Relaxed structures: VSiC2

A uniaxial stress strained VSiC2 along [11-20]. Positive strain is tensile. Indices refer to the conventional cell of the ordered crystal (P3m1). The atoms and the rest of the lattice relaxed, so that the only stress is the imposed one.

VSiC2 (P3m1), -1% uniaxial strain along [11-20], relaxed in r2SCAN:
{"group": "Cm", "cell": {"a": 5.404, "b": 3.081, "c": 15.63, "beta": 90.01}, "sites": [["C", "2a", 0.1647, 0.5, 0.3801], ["C", "2a", 0.1661, 0.5, 0.7152], ["C", "2a", 0.1664, 0.5, 0.0346], ["C", "2a", 0.3334, 0, 0.5397], ["C", "2a", 0.3342, 0, 0.2062], ["C", "2a", 0.3352, 0, 0.8744], ["Si", "2a", 0.1656, 0.5, 0.5023], ["Si", "2a", 0.1675, 0.5, 0.8364], ["Si", "2a", 0.3342, 0, 0.9986], ["V", "2a", 0.1659, 0.5, 0.165], ["V", "2a", 0.3329, 0, 0.3297], ["V", "2a", 0.334, 0, 0.6678]]}

VSiC2 (P3m1), -1% uniaxial strain along [11-20], relaxed in PBEsol:
{"group": "Cm", "cell": {"a": 5.389, "b": 3.072, "c": 15.578, "beta": 90.01}, "sites": [["C", "2a", 0.1647, 0.5, 0.3795], ["C", "2a", 0.166, 0.5, 0.7148], ["C", "2a", 0.1663, 0.5, 0.0355], ["C", "2a", "1/3", 0, 0.5401], ["C", "2a", 0.3342, 0, 0.2058], ["C", "2a", 0.3354, 0, 0.8748], ["Si", "2a", 0.1654, 0.5, 0.5022], ["Si", "2a", 0.1675, 0.5, 0.8366], ["Si", "2a", 0.3343, 0, 0.9993], ["V", "2a", 0.1657, 0.5, 0.1652], ["V", "2a", 0.333, 0, 0.3289], ["V", "2a", 0.3341, 0, 0.6674]]}

VSiC2 (P3m1), -0.5% uniaxial strain along [11-20], relaxed in r2SCAN:
{"group": "Cm", "cell": {"a": 5.397, "b": 3.097, "c": 15.612, "beta": 90.01}, "sites": [["C", "2a", 0.1657, 0.5, 0.38], ["C", "2a", 0.1664, 0.5, 0.715], ["C", "2a", 0.1665, 0.5, 0.0347], ["C", "2a", 0.3333, 0, 0.5396], ["C", "2a", 0.3337, 0, 0.2062], ["C", "2a", 0.3343, 0, 0.8744], ["Si", "2a", 0.1661, 0.5, 0.5023], ["Si", "2a", 0.1671, 0.5, 0.8364], ["Si", "2a", 0.3338, 0, 0.9987], ["V", "2a", 0.1663, 0.5, 0.1652], ["V", "2a", 0.3331, 0, 0.3297], ["V", "2a", 0.3337, 0, 0.6679]]}

VSiC2 (P3m1), -0.5% uniaxial strain along [11-20], relaxed in PBEsol:
{"group": "Cm", "cell": {"a": 5.382, "b": 3.087, "c": 15.559, "beta": 90.0}, "sites": [["C", "2a", 0.1657, 0.5, 0.3794], ["C", "2a", 0.1663, 0.5, 0.7147], ["C", "2a", 0.1665, 0.5, 0.0355], ["C", "2a", 0.3334, 0, 0.54], ["C", "2a", 0.3337, 0, 0.2058], ["C", "2a", 0.3344, 0, 0.8747], ["Si", "2a", 0.1661, 0.5, 0.5021], ["Si", "2a", 0.1671, 0.5, 0.8366], ["Si", "2a", 0.3338, 0, 0.9994], ["V", "2a", 0.1662, 0.5, 0.1654], ["V", "2a", 0.3332, 0, 0.3289], ["V", "2a", 0.3337, 0, 0.6675]]}

VSiC2 (P3m1), +0.5% uniaxial strain along [11-20], relaxed in r2SCAN:
{"group": "Cm", "cell": {"a": 5.384, "b": 3.128, "c": 15.575, "beta": 90.01}, "sites": [["C", "2a", 0.1667, 0.5, 0.5395], ["C", "2a", 0.1671, 0.5, 0.2061], ["C", "2a", 0.1676, 0.5, 0.8743], ["C", "2a", 0.3324, 0, 0.3796], ["C", "2a", 0.333, 0, 0.7147], ["C", "2a", 0.3332, 0, 0.0348], ["Si", "2a", 0.1671, 0.5, 0.999], ["Si", "2a", 0.3328, 0, 0.5022], ["Si", "2a", 0.3337, 0, 0.8364], ["V", "2a", 0.1665, 0.5, 0.3299], ["V", "2a", 0.167, 0.5, 0.668], ["V", "2a", 0.3329, 0, 0.1656]]}

VSiC2 (P3m1), +0.5% uniaxial strain along [11-20], relaxed in PBEsol:
{"group": "Cm", "cell": {"a": 5.367, "b": 3.118, "c": 15.521, "beta": 90.0}, "sites": [["C", "2a", 0.1667, 0.5, 0.5398], ["C", "2a", 0.1671, 0.5, 0.2057], ["C", "2a", 0.1677, 0.5, 0.8746], ["C", "2a", 0.3323, 0, 0.379], ["C", "2a", 0.333, 0, 0.7144], ["C", "2a", 0.3332, 0, 0.0356], ["Si", "2a", 0.1671, 0.5, 0.9997], ["Si", "2a", 0.3327, 0, 0.5021], ["Si", "2a", 0.3338, 0, 0.8366], ["V", "2a", 0.1665, 0.5, 0.329], ["V", "2a", 0.167, 0.5, 0.6676], ["V", "2a", 0.3328, 0, 0.1658]]}

VSiC2 (P3m1), +1% uniaxial strain along [11-20], relaxed in r2SCAN:
{"group": "Cm", "cell": {"a": 5.377, "b": 3.143, "c": 15.557, "beta": 90.01}, "sites": [["C", "2a", 0.1668, 0.5, 0.5394], ["C", "2a", 0.1674, 0.5, 0.2061], ["C", "2a", 0.1685, 0.5, 0.8742], ["C", "2a", 0.3314, 0, 0.3795], ["C", "2a", 0.3327, 0, 0.7146], ["C", "2a", 0.333, 0, 0.0349], ["Si", "2a", 0.1675, 0.5, 0.9991], ["Si", "2a", 0.3324, 0, 0.5021], ["Si", "2a", 0.3342, 0, 0.8364], ["V", "2a", 0.1663, 0.5, 0.3299], ["V", "2a", 0.1674, 0.5, 0.6681], ["V", "2a", 0.3324, 0, 0.1658]]}

VSiC2 (P3m1), +1% uniaxial strain along [11-20], relaxed in PBEsol:
{"group": "Cm", "cell": {"a": 5.36, "b": 3.134, "c": 15.501, "beta": 90.0}, "sites": [["C", "2a", 0.1667, 0.5, 0.5398], ["C", "2a", 0.1674, 0.5, 0.2057], ["C", "2a", 0.1688, 0.5, 0.8746], ["C", "2a", 0.3313, 0, 0.3788], ["C", "2a", 0.3326, 0, 0.7143], ["C", "2a", 0.333, 0, 0.0357], ["Si", "2a", 0.1676, 0.5, 0.9998], ["Si", "2a", 0.3322, 0, 0.502], ["Si", "2a", 0.3342, 0, 0.8366], ["V", "2a", 0.1663, 0.5, 0.3291], ["V", "2a", 0.1674, 0.5, 0.6677], ["V", "2a", 0.3323, 0, 0.1661]]}

VSiC2 (P3m1), +1% uniaxial strain along [11-20], other dimensions held, relaxed in r2SCAN:
{"group": "Cm", "cell": {"a": 5.39, "b": 3.143, "c": 15.598, "beta": 90.0}, "sites": [["C", "2a", 0.1667, 0.5, 0.4606], ["C", "2a", 0.1672, 0.5, 0.7939], ["C", "2a", 0.1682, 0.5, 0.1257], ["C", "2a", 0.3318, 0, 0.6205], ["C", "2a", 0.3328, 0, 0.2854], ["C", "2a", 0.3331, 0, 0.9651], ["Si", "2a", 0.1673, 0.5, 0.001], ["Si", "2a", 0.3326, 0, 0.4979], ["Si", "2a", 0.334, 0, 0.1637], ["V", "2a", 0.1664, 0.5, 0.6701], ["V", "2a", 0.1673, 0.5, 0.3319], ["V", "2a", 0.3326, 0, 0.8342]]}

VSiC2 (P3m1), +1% uniaxial strain along [11-20], other dimensions held, relaxed in PBEsol:
{"group": "Cm", "cell": {"a": 5.374, "b": 3.134, "c": 15.54, "beta": 90.0}, "sites": [["C", "2a", 0.1667, 0.5, 0.4602], ["C", "2a", 0.1673, 0.5, 0.7943], ["C", "2a", 0.1683, 0.5, 0.1254], ["C", "2a", 0.3317, 0, 0.6212], ["C", "2a", 0.3328, 0, 0.2857], ["C", "2a", 0.3331, 0, 0.9643], ["Si", "2a", 0.1674, 0.5, 0.0002], ["Si", "2a", 0.3324, 0, 0.498], ["Si", "2a", 0.3341, 0, 0.1635], ["V", "2a", 0.1664, 0.5, 0.6709], ["V", "2a", 0.1673, 0.5, 0.3323], ["V", "2a", 0.3326, 0, 0.8339]]}
